Relaxed structures: Sc4GeO8

One point defect at a time was put into Sc4GeO8: O vacancy (next to 2 Ge and 1 Sc); Sc vacancy (4-fold site). The perfect cell has 26 atoms. Its lattice was held, and the atoms relaxed.

Sc4GeO8 (C2/m), relaxed in r2SCAN:
{"group": "C2/m", "cell": {"a": 12.185, "b": 3.094, "c": 9.901, "beta": 123.79}, "sites": [["Ge", "2a", 0, 0, 0], ["O", "4i", 0.0949, 0.5, 0.9869], ["O", "4i", 0.1046, 0, 0.2274], ["O", "4i", 0.1188, 0, 0.7197], ["O", "4i", 0.1489, 0.5, 0.4826], ["Sc", "4i", 0.0302, 0.5, 0.7439], ["Sc", "4i", 0.2395, 0, 0.6404]]}

A neutral O vacancy (next to 2 Ge and 1 Sc) in Sc4GeO8 (C2/m), 26-atom cell, relaxed in r2SCAN:
25
Lattice="0 -6.1877 0 6.0923 -1.5469 -0.0438 0.6451 1.5469 8.224" pbc="T T T"
Ge 5.881 -7.521 -0.043
Ge 0.348 -3.06 0.023
O 4.859 -2.823 0.047
O 4.89 -6.006 0.084
O 6.144 -1.543 1.831
O 6.105 -4.639 1.909
Sc 4.342 -3.026 2.027
Sc 4.313 -6.101 2.117
O 3.073 -1.485 2.211
O 3.106 -4.566 2.265
Sc 1.202 -4.659 2.937
Sc 1.201 -1.569 2.992
O 5.232 -3.085 3.93
O 5.262 -6.231 3.956
O 1.469 -3.138 4.248
O 1.486 -0.008 4.245
Sc 5.516 -4.64 5.206
Sc 5.497 -1.585 5.291
O 3.616 -4.782 5.931
O 3.586 -1.639 5.928
Sc 2.405 -3.225 6.092
Sc 2.352 -0.122 6.054
O 0.589 -1.605 6.24
O 0.66 -4.702 6.374
O 1.921 -3.322 8.12

A neutral O vacancy (next to 2 Ge and 1 Sc) in Sc4GeO8 (C2/m), 26-atom cell, relaxed in PBEsol:
25
Lattice="0 -6.1695 0 6.0632 -1.5424 -0.0415 0.6452 1.5424 8.2236" pbc="T T T"
Ge 5.872 -7.506 -0.038
Ge 0.31 -3.016 0.018
O 4.859 -5.991 0.089
O 4.863 -2.859 0.059
O 6.068 -4.621 1.933
O 6.106 -1.539 1.851
Sc 4.326 -3.024 2.046
Sc 4.298 -6.09 2.12
O 3.058 -1.487 2.208
O 3.093 -4.558 2.271
Sc 1.195 -4.641 2.936
Sc 1.197 -1.566 3
O 5.205 -3.073 3.933
O 5.236 -6.213 3.955
O 1.48 -0.005 4.239
O 1.464 -3.128 4.251
Sc 5.493 -4.626 5.201
Sc 5.471 -1.578 5.281
O 3.6 -4.757 5.92
O 3.573 -1.622 5.941
Sc 2.342 -0.108 6.037
Sc 2.393 -3.204 6.099
O 0.588 -1.593 6.223
O 0.65 -4.692 6.356
O 1.942 -3.336 8.114

A neutral O vacancy (next to 2 Ge and 1 Sc) in Sc4GeO8 (C2/m), 26-atom cell, relaxed in HSE06:
25
Lattice="0 -6.1794 0 6.0806 -1.5449 -0.0362 0.6543 1.5449 8.2464" pbc="T T T"
Ge 5.866 -7.51 -0.033
Ge 0.345 -3.087 0.024
O 4.898 -5.981 0.11
O 4.833 -2.788 0.08
O 6.154 -1.535 1.841
O 6.122 -4.635 1.925
Sc 4.335 -3.01 2.043
Sc 4.314 -6.084 2.138
O 3.077 -1.471 2.237
O 3.108 -4.555 2.28
Sc 1.207 -4.654 2.958
Sc 1.201 -1.567 3.006
O 5.23 -3.082 3.939
O 5.26 -6.222 3.97
O 1.469 -3.134 4.263
O 1.483 -0.01 4.262
Sc 5.511 -4.633 5.214
Sc 5.492 -1.586 5.297
O 3.611 -4.786 5.945
O 3.581 -1.644 5.94
Sc 2.405 -3.231 6.098
Sc 2.348 -0.134 6.067
O 0.58 -1.605 6.243
O 0.654 -4.702 6.396
O 1.922 -3.321 8.12

A neutral Sc vacancy (4-fold site) in Sc4GeO8 (C2/m), 26-atom cell, spin-polarized, relaxed in r2SCAN (doubtful):
25
Lattice="0 -6.1877 0 6.0923 -1.5469 -0.0438 0.6451 1.5469 8.224" pbc="T T T"
Ge 6.05 -7.576 -0.036
O 4.928 -3.067 -0.009
O 4.802 -6.115 0.085
O 1.025 -1.485 0.161
O 6.021 -4.633 1.836
O 5.996 -1.455 1.824
Sc 4.322 -3.049 2.079
O 3.095 -1.52 2.145
Sc 4.313 -6.14 2.194
O 3.104 -4.572 2.257
Sc 1.209 -1.499 2.803
Sc 1.199 -4.584 2.936
O 5.259 -3.035 3.91
O 5.271 -6.161 4.028
O 1.48 0.008 4.071
O 1.458 -3.008 4.181
Sc 5.374 -4.548 5.301
Sc 5.991 -1.507 5.268
O 3.465 -4.737 5.912
O 4.211 -2.52 5.854
Sc 2.244 -3.119 6.045
O 0.521 -4.462 6.4
O 0.699 -1.631 6.385
Ge 6.712 -3.151 8.172
O 1.878 -3.06 8.176

A neutral Sc vacancy (4-fold site) in Sc4GeO8 (C2/m), 26-atom cell, spin-polarized, relaxed in PBEsol (doubtful):
25
Lattice="0 -6.1695 0 6.0632 -1.5424 -0.0415 0.6452 1.5424 8.2236" pbc="T T T"
Ge 6.027 -7.556 -0.031
O 4.886 -3.06 0.003
O 4.768 -6.103 0.098
O 1.02 -1.488 0.216
O 5.96 -1.447 1.843
O 5.973 -4.627 1.86
Sc 4.295 -3.048 2.079
O 3.08 -1.518 2.136
Sc 4.294 -6.123 2.207
O 3.08 -4.563 2.259
Sc 1.199 -1.494 2.777
Sc 1.186 -4.569 2.95
O 5.246 -3.031 3.897
O 5.249 -6.153 4.033
O 1.477 -0.003 4.061
O 1.444 -2.989 4.175
Sc 5.359 -4.539 5.305
Sc 5.971 -1.511 5.258
O 4.188 -2.518 5.805
O 3.486 -4.656 5.918
Sc 2.244 -3.105 6.037
O 0.529 -4.459 6.391
O 0.696 -1.621 6.378
Ge 6.684 -3.143 8.176
O 1.889 -3.046 8.174
